Relaxed structures: BaMn3As3

Films of BaMn3As3 were cut with (0001) or (10-10) faces. Each has the bulk's composition, and bare surfaces. Indices refer to the conventional cell of the ordered crystal (P63/m). The in-plane lattice was held at the bulk's, and all atoms relaxed.

The (10-10) surface of BaMn3As3 (P63/m), 15.0 Å film, spin-polarized, relaxed in PBEsol (doubtful):
28
Lattice="8.6583 0 0 0 4.0753 0 0 0 25.6916" pbc="T T F"
As 5.303 1.019 6.453
Ba 0.01 1.019 6.809
As 2.554 3.056 6.928
Mn 4.854 3.056 7.699
Mn 3.43 1.019 7.952
As 7.078 3.056 8.639
Mn 5.743 1.019 8.842
Mn 2.937 3.056 9.304
As 1.617 1.019 9.532
Mn 5.266 3.056 10.186
Mn 3.852 1.019 10.419
As 6.137 1.019 11.202
Ba 0.012 3.056 11.597
As 3.393 3.056 11.675
As 0.936 1.019 14.016
Ba 4.317 1.019 14.095
As 6.85 3.056 14.49
Mn 0.477 3.056 15.273
Mn 7.722 1.019 15.506
As 2.712 3.056 16.159
Mn 1.392 1.019 16.388
Mn 7.244 3.056 16.85
As 5.909 1.019 17.052
Mn 0.899 3.056 17.74
Mn 8.133 1.019 17.993
As 1.775 1.019 18.764
Ba 4.319 3.056 18.883
As 7.685 3.056 19.238

The (10-10) surface of BaMn3As3 (P63/m), 15.0 Å film, spin-polarized, relaxed in r2SCAN (doubtful):
28
Lattice="8.9611 0 0 0 4.6064 0 0 0 25.6916" pbc="T T F"
As 5.598 1.152 6.293
Ba 0.034 1.152 6.672
As 2.607 3.455 6.651
Mn 5.106 3.455 7.188
Mn 3.408 1.152 7.549
As 7.296 3.455 8.464
Mn 6.177 1.152 8.734
Mn 2.715 3.455 9.19
As 1.615 1.152 9.453
Mn 5.541 3.455 10.334
Mn 3.813 1.152 10.624
As 6.274 1.152 11.251
Ba 8.924 3.455 11.542
As 3.394 3.455 11.654
As 1.086 1.152 14.038
Ba 4.518 1.152 14.15
As 7.167 3.455 14.441
Mn 0.667 3.455 15.068
Mn 7.9 1.152 15.357
As 2.866 3.455 16.239
Mn 1.765 1.152 16.502
Mn 7.265 3.455 16.958
As 6.146 1.152 17.228
Mn 1.072 3.455 18.143
Mn 8.336 1.152 18.503
As 1.873 1.152 19.041
Ba 4.446 3.455 19.02
As 7.843 3.455 19.398
